Relaxed structures: Ta2Nb4C3

The Nb and Ta atoms of Ta2Nb4C3 were arranged in different patterns on the sites that they share. All patterns used one cell of 9 atoms with 6 of these sites, and the atoms and the lattice relaxed.

Ta2Nb4C3 (C2/m), C2/m order with 50% unlike pairs, relaxed in r2SCAN (VASP):
{"group": "C2/m", "cell": {"a": 11.312, "b": 3.127, "c": 7.348, "beta": 103.94}, "sites": [["C", "2a", 0, 0, 0], ["C", "4i", 0.1662, 0.5, 0.333], ["Nb", "4i", 0.1384, 0, 0.5283], ["Nb", "4i", 0.1953, 0, 0.1385], ["Ta", "4i", 0.028, 0.5, 0.8052]]}

Ta2Nb4C3 (C2/m), C2/m order with 50% unlike pairs, relaxed in PBEsol (VASP):
{"group": "C2/m", "cell": {"a": 11.25, "b": 3.107, "c": 7.292, "beta": 103.98}, "sites": [["C", "2a", 0, 0, 0], ["C", "4i", 0.1664, 0.5, 0.3331], ["Nb", "4i", 0.1388, 0, 0.5283], ["Nb", "4i", 0.1949, 0, 0.1384], ["Ta", "4i", 0.028, 0.5, 0.8048]]}

Ta2Nb4C3 (C2/m), C2/m order with 50% unlike pairs, relaxed in PBE (CP2K):
{"group": "C2/m", "cell": {"a": 11.363, "b": 3.137, "c": 7.364, "beta": 104.01}, "sites": [["C", "2a", 0, 0, 0], ["C", "4i", 0.1658, 0.5, 0.3327], ["Nb", "4i", 0.1385, 0, 0.5287], ["Nb", "4i", 0.1952, 0, 0.1381], ["Ta", "4i", 0.0272, 0.5, 0.8056]]}

Ta2Nb4C3 (Cm), relaxed in PBE (CP2K):
{"group": "Cm", "cell": {"a": 11.36, "b": 3.136, "c": 7.369, "beta": 104.02}, "sites": [["C", "2a", 0.0002, 0, 0.9979], ["C", "2a", 0.1675, 0.5, 0.3347], ["C", "2a", 0.3345, 0, 0.6652], ["Nb", "2a", 0.1379, 0, 0.5293], ["Nb", "2a", 0.1947, 0, 0.1391], ["Nb", "2a", 0.3047, 0.5, 0.8612], ["Nb", "2a", 0.4721, 0, 0.1951], ["Ta", "2a", 0.0273, 0.5, 0.8052], ["Ta", "2a", 0.361, 0.5, 0.4722]]}

Ta2Nb4C3 (C2/m), C2/m order with 44% unlike pairs, relaxed in r2SCAN (VASP):
{"group": "C2/m", "cell": {"a": 11.314, "b": 3.128, "c": 7.346, "beta": 103.94}, "sites": [["C", "2b", 0, 0.5, 0], ["C", "4i", 0.1669, 0, 0.3315], ["Nb", "4i", 0.0287, 0, 0.8051], ["Nb", "4i", 0.1388, 0.5, 0.5276], ["Ta", "4i", 0.1948, 0.5, 0.1374]]}

Ta2Nb4C3 (C2/m), C2/m order with 44% unlike pairs, relaxed in PBEsol (VASP):
{"group": "C2/m", "cell": {"a": 11.252, "b": 3.108, "c": 7.291, "beta": 103.99}, "sites": [["C", "2b", 0, 0.5, 0], ["C", "4i", 0.1669, 0, 0.3321], ["Nb", "4i", 0.0282, 0, 0.805], ["Nb", "4i", 0.1391, 0.5, 0.5277], ["Ta", "4i", 0.1948, 0.5, 0.1373]]}

Ta2Nb4C3 (C2/m), C2/m order with 44% unlike pairs, relaxed in PBE (CP2K):
{"group": "C2/m", "cell": {"a": 11.362, "b": 3.137, "c": 7.364, "beta": 104.0}, "sites": [["C", "2b", 0, 0.5, 0], ["C", "4i", 0.1669, 0, 0.3304], ["Nb", "4i", 0.0288, 0, 0.8051], ["Nb", "4i", 0.1391, 0.5, 0.5276], ["Ta", "4i", 0.194, 0.5, 0.1373]]}

Ta2Nb4C3 (C2/m), C2/m order with 39% unlike pairs, relaxed in r2SCAN (VASP):
{"group": "C2/m", "cell": {"a": 11.311, "b": 3.127, "c": 7.349, "beta": 103.94}, "sites": [["C", "2a", 0, 0, 0], ["C", "4i", 0.1669, 0.5, 0.3354], ["Nb", "4i", 0.0281, 0.5, 0.8049], ["Nb", "4i", 0.1947, 0, 0.1393], ["Ta", "4i", 0.1379, 0, 0.5288]]}

Ta2Nb4C3 (C2/m), C2/m order with 39% unlike pairs, relaxed in PBEsol (VASP):
{"group": "C2/m", "cell": {"a": 11.248, "b": 3.107, "c": 7.295, "beta": 103.99}, "sites": [["C", "2a", 0, 0, 0], ["C", "4i", 0.1667, 0.5, 0.3347], ["Nb", "4i", 0.0278, 0.5, 0.805], ["Nb", "4i", 0.1944, 0, 0.1394], ["Ta", "4i", 0.138, 0, 0.5292]]}

Ta2Nb4C3 (C2/m), C2/m order with 39% unlike pairs, relaxed in PBE (CP2K):
{"group": "C2/m", "cell": {"a": 11.355, "b": 3.136, "c": 7.371, "beta": 104.0}, "sites": [["C", "2a", 0, 0, 0], ["C", "4i", 0.1672, 0.5, 0.3368], ["Nb", "4i", 0.0279, 0.5, 0.8045], ["Nb", "4i", 0.1947, 0, 0.1397], ["Ta", "4i", 0.1384, 0, 0.5285]]}
